Relaxed structures: TaW3S4Se4

In TaW3S4Se4, one W atom in 9 (site 1 of 3) was replaced by Al, Sc or Sb. All runs used one cell of 36 atoms, in which the atoms and the lattice relaxed.

TaW3S4Se4 (P3m1), relaxed in PBE+D3(BJ):
{"group": "P3m1", "cell": {"a": 3.253, "c": 24.799}, "sites": [["S", "1a", 0, 0, 0.4433], ["S", "1b", "1/3", "2/3", 0.0602], ["S", "1b", "1/3", "2/3", 0.5597], ["S", "1b", "1/3", "2/3", 0.6872], ["Se", "1a", 0, 0, 0.3131], ["Se", "1a", 0, 0, 0.8047], ["Se", "1a", 0, 0, 0.9413], ["Se", "1b", "1/3", "2/3", 0.1905], ["Ta", "1a", 0, 0, 0.6234], ["W", "1a", 0, 0, 0.1218], ["W", "1b", "1/3", "2/3", 0.3818], ["W", "1b", "1/3", "2/3", 0.873]]}

Al substituting for W (site 1 of 3) in TaW3S4Se4 (P3m1), 1 in 9, relaxed in PBE+D3(BJ):
{"group": "P31m", "cell": {"a": 5.659, "c": 24.807}, "sites": [["Al", "1a", 0, 0, 0.1271], ["S", "1a", 0, 0, 0.3134], ["S", "1a", 0, 0, 0.4405], ["S", "1a", 0, 0, 0.9389], ["S", "2b", "1/3", "2/3", 0.3133], ["S", "2b", "1/3", "2/3", 0.4405], ["S", "2b", "1/3", "2/3", 0.9391], ["S", "3c", 0, 0.3333, 0.5568], ["Se", "1a", 0, 0, 0.8092], ["Se", "2b", "1/3", "2/3", 0.8091], ["Se", "3c", 0, 0.3333, 0.6866], ["Se", "3c", 0, 0.3385, 0.0589], ["Se", "3c", 0, 0.3387, 0.1957], ["Ta", "3c", 0, 0.3334, 0.3769], ["W", "1a", 0, 0, 0.6181], ["W", "2b", "1/3", "2/3", 0.1274], ["W", "2b", "1/3", "2/3", 0.6181], ["W", "3c", 0, 0.3335, 0.8777]]}

Sc substituting for W (site 1 of 3) in TaW3S4Se4 (P3m1), 1 in 9, relaxed in PBE+D3(BJ):
{"group": "P31m", "cell": {"a": 5.686, "c": 24.746}, "sites": [["S", "1a", 0, 0, 0.3133], ["S", "1a", 0, 0, 0.4403], ["S", "1a", 0, 0, 0.9393], ["S", "2b", "1/3", "2/3", 0.3133], ["S", "2b", "1/3", "2/3", 0.4403], ["S", "2b", "1/3", "2/3", 0.9392], ["S", "3c", 0, 0.3334, 0.557], ["Sc", "1a", 0, 0, 0.1271], ["Se", "1a", 0, 0, 0.8095], ["Se", "2b", "1/3", "2/3", 0.8095], ["Se", "3c", 0, 0.3333, 0.6866], ["Se", "3c", 0, 0.3471, 0.058], ["Se", "3c", 0, 0.348, 0.196], ["Ta", "3c", 0, 0.3333, 0.3768], ["W", "1a", 0, 0, 0.6182], ["W", "2b", "1/3", "2/3", 0.127], ["W", "2b", "1/3", "2/3", 0.6182], ["W", "3c", 0, 0.3334, 0.878]]}

Sb substituting for W (site 1 of 3) in TaW3S4Se4 (P3m1), 1 in 9, relaxed in PBE+D3(BJ):
{"group": "P31m", "cell": {"a": 5.701, "c": 24.75}, "sites": [["S", "1a", 0, 0, 0.3131], ["S", "1a", 0, 0, 0.44], ["S", "1a", 0, 0, 0.9388], ["S", "2b", "1/3", "2/3", 0.3133], ["S", "2b", "1/3", "2/3", 0.4399], ["S", "2b", "1/3", "2/3", 0.9385], ["S", "3c", 0, 0.3334, 0.5569], ["Sb", "1a", 0, 0, 0.1282], ["Se", "1a", 0, 0, 0.8091], ["Se", "2b", "1/3", "2/3", 0.8091], ["Se", "3c", 0, 0.3333, 0.6864], ["Se", "3c", 0, 0.3633, 0.0567], ["Se", "3c", 0, 0.3646, 0.1989], ["Ta", "3c", 0, 0.3329, 0.3767], ["W", "1a", 0, 0, 0.6181], ["W", "2b", "1/3", "2/3", 0.1278], ["W", "2b", "1/3", "2/3", 0.6181], ["W", "3c", 0, 0.3332, 0.8775]]}
